Computed properties of CsRbCa2Sb2 (P4mm)

CsRbCa2Sb2 was derived from CsRbCa2P2 (P4mm) by replacing P by Sb.

We optimised the atoms and lattice with plane-wave r2SCAN in VASP, keeping the symmetry. We then ran mBJ+SOC (VASP) on the result. For comparison we relaxed it with the hybrid HSE06 (VASP) and PBEsol (Quantum ESPRESSO).

Computing times, on virtual CPUs of a shared Intel Xeon server
Method | k-points | One run
r2SCAN (VASP) | 5×5×3 | not given
PBEsol (Quantum ESPRESSO) | 5×5×3 | 3.7 min on 1 CPU
mBJ+SOC (VASP) | 5×5×3 | not given
TASK (GPAW) | 5×5×3 | not given
PBE0 (VASP) | 3×3×2 | not given
HSE06 (VASP) | 3×3×2 | not given
One run is the wall time to compute the 6-atom cell from scratch, at fixed geometry with those k-points, plus any analysis of its bands, orbitals and charges, which differs between methods. Semilocal runs correct the energies, forces and stresses of PBE0 (VASP) and HSE06 (VASP) for a coarse k-mesh, and a single run's time leaves them out.

The HSE06 k-mesh is coarse, which can put its gap about 0.05 eV off.

Property | Method and value
Band gap (eV) | r2SCAN gives 2.01, HSE06 gives 2.12, PBEsol gives 1.61, mBJ+SOC gives 2.19
Formation energy (eV/atom) | r2SCAN gives −1.006, HSE06 gives −0.916, PBEsol gives −0.830
Volume per atom (Å³) | r2SCAN gives 42.67, HSE06 gives 42.69, PBEsol gives 40.73
Mean static permittivity | PBEsol gives 11.7
Bulk modulus (GPa) | PBEsol gives 19
Harmonic-mean electron mass (m_e) | HSE06 gives 0.230
Long-wavelength refractive index | PBEsol gives 2.51
Shear modulus (GPa) | PBEsol gives 9

In r2SCAN the valence edge is mainly Sb p; the conduction edge is mainly Ca d. TASK in the program GPAW disagrees on the harmonic-mean electron mass, giving 0.811 m_e. LDA in the program VASP disagrees on the harmonic-mean electron mass, giving 0.580 m_e.

At 0 K, r2SCAN finds no imaginary vibration at the zone centre.

data_CsRbCa2Sb2
_symmetry_space_group_name_H-M 'P4mm'
_symmetry_Int_Tables_number 99
_cell_length_a 5.432
_cell_length_b 5.432
_cell_length_c 8.678
_cell_angle_alpha 90
_cell_angle_beta 90
_cell_angle_gamma 90
loop_
_atom_site_label
_atom_site_fract_x
_atom_site_fract_y
_atom_site_fract_z
Sb1 0 0 0.4345
Sb2 0.5 0.5 0.814
Ca1 0 0.5 0.6237
Rb1 0.5 0.5 0.2612
Cs1 0 0 0.9905